Relaxed structures: Hf2Si

Films of Hf2Si with (10-10) faces were cut to different thicknesses. Each has the bulk's composition, and bare surfaces. The in-plane lattice was held at the bulk's, and all atoms relaxed.

The (10-10) surface of Hf2Si (P-62m), 6.3 Å film, relaxed in r2SCAN:
9
Lattice="7.2619 0 0 0 3.7172 0 0 0 18.0539" pbc="T T F"
Hf 2.02 0 6.677
Si 0.018 1.859 7.049
Hf 4.577 1.859 7.258
Si 3.758 0 9.027
Hf 6.562 0 9.027
Hf 1.866 1.859 9.027
Hf 4.577 1.859 10.796
Si 0.018 1.859 11.005
Hf 2.02 0 11.377

The (10-10) surface of Hf2Si (P-62m), 6.3 Å film, relaxed in PBEsol:
9
Lattice="7.2248 0 0 0 3.681 0 0 0 18.0539" pbc="T T F"
Hf 2.036 0 6.706
Si 0.014 1.841 7.055
Hf 4.559 1.841 7.264
Si 3.729 0 9.027
Hf 6.498 0 9.027
Hf 1.844 1.841 9.027
Hf 4.559 1.841 10.79
Si 0.014 1.841 10.999
Hf 2.036 0 11.348

The (10-10) surface of Hf2Si (P-62m), 6.3 Å film, relaxed in r2SCAN+SOC:
9
Lattice="7.2548 0 0 0 3.7149 0 0 0 18.0539" pbc="T T F"
Hf 2.017 0 6.678
Si 0.018 1.857 7.052
Hf 4.571 1.857 7.26
Si 3.756 0 9.027
Hf 6.56 0 9.027
Hf 1.866 1.857 9.027
Hf 4.571 1.857 10.794
Si 0.018 1.857 11.002
Hf 2.017 0 11.376

The (10-10) surface of Hf2Si (P-62m), 12.5 Å film, relaxed in r2SCAN:
18
Lattice="7.2619 0 0 0 3.7172 0 0 0 24.3107" pbc="T T F"
Hf 1.987 0 6.699
Si 0.013 1.859 7.08
Hf 4.563 1.859 7.217
Si 3.71 0 8.894
Hf 6.57 0 9.012
Hf 1.827 1.859 9.082
Hf 4.561 1.859 10.61
Si 0.004 1.859 11.126
Hf 2.182 0 11.575
Hf 5.813 0 12.735
Si 3.635 1.859 13.185
Hf 0.93 1.859 13.701
Hf 5.458 1.859 15.229
Hf 2.939 0 15.299
Si 0.079 0 15.417
Hf 0.932 1.859 17.094
Si 3.643 1.859 17.231
Hf 5.618 0 17.611

The (10-10) surface of Hf2Si (P-62m), 12.5 Å film, relaxed in PBEsol:
18
Lattice="7.2248 0 0 0 3.681 0 0 0 24.3107" pbc="T T F"
Hf 1.998 0 6.738
Si 0.014 1.841 7.105
Hf 4.547 1.841 7.245
Si 3.69 0 8.918
Hf 6.523 0 9.026
Hf 1.81 1.841 9.101
Hf 4.537 1.841 10.629
Si 0 1.841 11.127
Hf 2.167 0 11.577
Hf 5.779 0 12.734
Si 3.612 1.841 13.184
Hf 0.925 1.841 13.682
Hf 5.423 1.841 15.21
Hf 2.911 0 15.285
Si 0.078 0 15.393
Hf 0.935 1.841 17.066
Si 3.627 1.841 17.205
Hf 5.61 0 17.573

The (10-10) surface of Hf2Si (P-62m), 12.5 Å film, relaxed in r2SCAN+SOC:
18
Lattice="7.2548 0 0 0 3.7149 0 0 0 24.3107" pbc="T T F"
Hf 1.983 0 6.702
Si 0.012 1.857 7.085
Hf 4.557 1.857 7.22
Si 3.706 0 8.896
Hf 6.566 0 9.015
Hf 1.826 1.857 9.085
Hf 4.557 1.857 10.61
Si 0.005 1.857 11.127
Hf 2.179 0 11.577
Hf 5.807 0 12.734
Si 3.632 1.857 13.184
Hf 0.93 1.857 13.701
Hf 5.454 1.857 15.226
Hf 2.938 0 15.296
Si 0.079 0 15.415
Hf 0.929 1.857 17.09
Si 3.64 1.857 17.225
Hf 5.611 0 17.608

The (10-10) surface of Hf2Si (P-62m), 18.8 Å film, relaxed in r2SCAN:
27
Lattice="7.2619 0 0 0 3.7172 0 0 0 30.5676" pbc="T T F"
Hf 1.981 0 6.683
Si 0.007 1.859 7.062
Hf 4.558 1.859 7.208
Si 3.707 0 8.883
Hf 6.569 0 8.997
Hf 1.823 1.859 9.063
Hf 4.559 1.859 10.595
Si -0.001 1.859 11.111
Hf 2.183 0 11.551
Hf 5.798 0 12.735
Si 3.641 1.859 13.187
Hf 0.939 1.859 13.676
Si 0 0 15.284
Hf 2.945 0 15.284
Hf 5.407 1.859 15.284
Hf 0.939 1.859 16.892
Si 3.641 1.859 17.38
Hf 5.798 0 17.833
Hf 2.183 0 19.016
Si -0.001 1.859 19.456
Hf 4.559 1.859 19.972
Hf 1.823 1.859 21.505
Hf 6.569 0 21.57
Si 3.707 0 21.684
Hf 4.558 1.859 23.36
Si 0.007 1.859 23.506
Hf 1.981 0 23.885

The (10-10) surface of Hf2Si (P-62m), 18.8 Å film, relaxed in PBEsol:
27
Lattice="7.2248 0 0 0 3.681 0 0 0 30.5676" pbc="T T F"
Hf 1.992 0 6.74
Si 0.009 1.841 7.104
Hf 4.542 1.841 7.254
Si 3.687 0 8.925
Hf 6.523 0 9.03
Hf 1.807 1.841 9.099
Hf 4.537 1.841 10.63
Si 7.221 1.841 11.133
Hf 2.169 0 11.57
Hf 5.769 0 12.75
Si 3.621 1.841 13.2
Hf 0.937 1.841 13.677
Hf 2.927 0 15.284
Si 7.224 0 15.284
Hf 5.37 1.841 15.284
Hf 0.937 1.841 16.89
Si 3.621 1.841 17.367
Hf 5.769 0 17.818
Hf 2.169 0 18.997
Si 7.221 1.841 19.435
Hf 4.537 1.841 19.938
Hf 6.523 0 21.537
Hf 1.807 1.841 21.468
Si 3.687 0 21.643
Hf 4.542 1.841 23.313
Si 0.009 1.841 23.463
Hf 1.992 0 23.827

The (10-10) surface of Hf2Si (P-62m), 18.8 Å film, relaxed in r2SCAN+SOC:
27
Lattice="7.2548 0 0 0 3.7149 0 0 0 30.5676" pbc="T T F"
Hf 1.977 0 6.689
Si 0.007 1.857 7.07
Hf 4.552 1.857 7.214
Si 3.704 0 8.889
Hf 6.565 0 9.004
Hf 1.823 1.857 9.07
Hf 4.555 1.857 10.598
Si 0 1.857 11.115
Hf 2.18 0 11.556
Hf 5.792 0 12.736
Si 3.638 1.857 13.189
Hf 0.937 1.857 13.678
Hf 2.942 0 15.284
Si 7.254 0 15.284
Hf 5.402 1.857 15.284
Hf 0.937 1.857 16.889
Si 3.638 1.857 17.379
Hf 5.792 0 17.831
Hf 2.18 0 19.011
Si 0 1.857 19.452
Hf 4.555 1.857 19.969
Hf 1.823 1.857 21.497
Hf 6.565 0 21.564
Si 3.704 0 21.679
Hf 4.552 1.857 23.353
Si 0.007 1.857 23.497
Hf 1.977 0 23.878
